Relaxed structures: Hg3S2Se

Biaxial strain was applied to Hg3S2Se in the (001) plane. Positive strain is tensile. Indices refer to the conventional cell of the ordered crystal (C2). On the hexagonal axes of the simpler crystal in which S and Se aren't told apart, (001) is of the type {0001}. The atoms and the rest of the lattice relaxed, so that the only stress is the imposed one.

Hg3S2Se (C2), -1% biaxial strain in the (001) plane, relaxed in PBE+D3(BJ) (Quantum ESPRESSO):
{"group": "C2", "cell": {"a": 7.207, "b": 4.187, "c": 19.322, "beta": 90.35}, "sites": [["Hg", "4c", 0.0024, 0.6998, 0.7543], ["Hg", "4c", 0.1417, 0.1419, 0.082], ["Hg", "4c", 0.1528, 0.1573, 0.5818], ["S", "2a", 0, 0.4979, 0], ["S", "2b", 0, 0.5104, 0.5], ["S", "4c", 0.2499, 0.2538, 0.8359], ["Se", "4c", 0.2349, 0.2431, 0.332]]}

Hg3S2Se (C2), +1% biaxial strain in the (001) plane, relaxed in PBE+D3(BJ) (Quantum ESPRESSO):
{"group": "C2", "cell": {"a": 7.353, "b": 4.272, "c": 19.054, "beta": 90.39}, "sites": [["Hg", "4c", 0.0018, 0.7058, 0.754], ["Hg", "4c", 0.1386, 0.1381, 0.0821], ["Hg", "4c", 0.1493, 0.1551, 0.5819], ["S", "2a", 0, 0.49, 0], ["S", "2b", 0, 0.504, 0.5], ["S", "4c", 0.2468, 0.7568, 0.1643], ["Se", "4c", 0.2388, 0.2471, 0.332]]}

Hg3S2Se (C2), +2% biaxial strain in the (001) plane, relaxed in PBE+D3(BJ) (Quantum ESPRESSO):
{"group": "C2", "cell": {"a": 7.426, "b": 4.314, "c": 18.929, "beta": 90.35}, "sites": [["Hg", "4c", 0.0014, 0.7097, 0.7538], ["Hg", "4c", 0.1371, 0.1364, 0.0822], ["Hg", "4c", 0.1474, 0.1537, 0.582], ["S", "2a", 0, 0.4861, 0], ["S", "2b", 0, 0.5005, 0.5], ["S", "4c", 0.245, 0.7581, 0.1643], ["Se", "4c", 0.2409, 0.2488, 0.3321]]}

Hg3S2Se (C2), +2% biaxial strain in the (001) plane, other dimensions held, relaxed in PBE+D3(BJ) (Quantum ESPRESSO):
{"group": "C2", "cell": {"a": 7.426, "b": 4.314, "c": 19.184, "beta": 90.37}, "sites": [["Hg", "4c", 0.0014, 0.7162, 0.7536], ["Hg", "4c", 0.1338, 0.1324, 0.0823], ["Hg", "4c", 0.1442, 0.1511, 0.582], ["S", "2a", 0, 0.48, 0], ["S", "2b", 0, 0.4961, 0.5], ["S", "4c", 0.2425, 0.7605, 0.1645], ["Se", "4c", 0.2433, 0.2517, 0.3322]]}
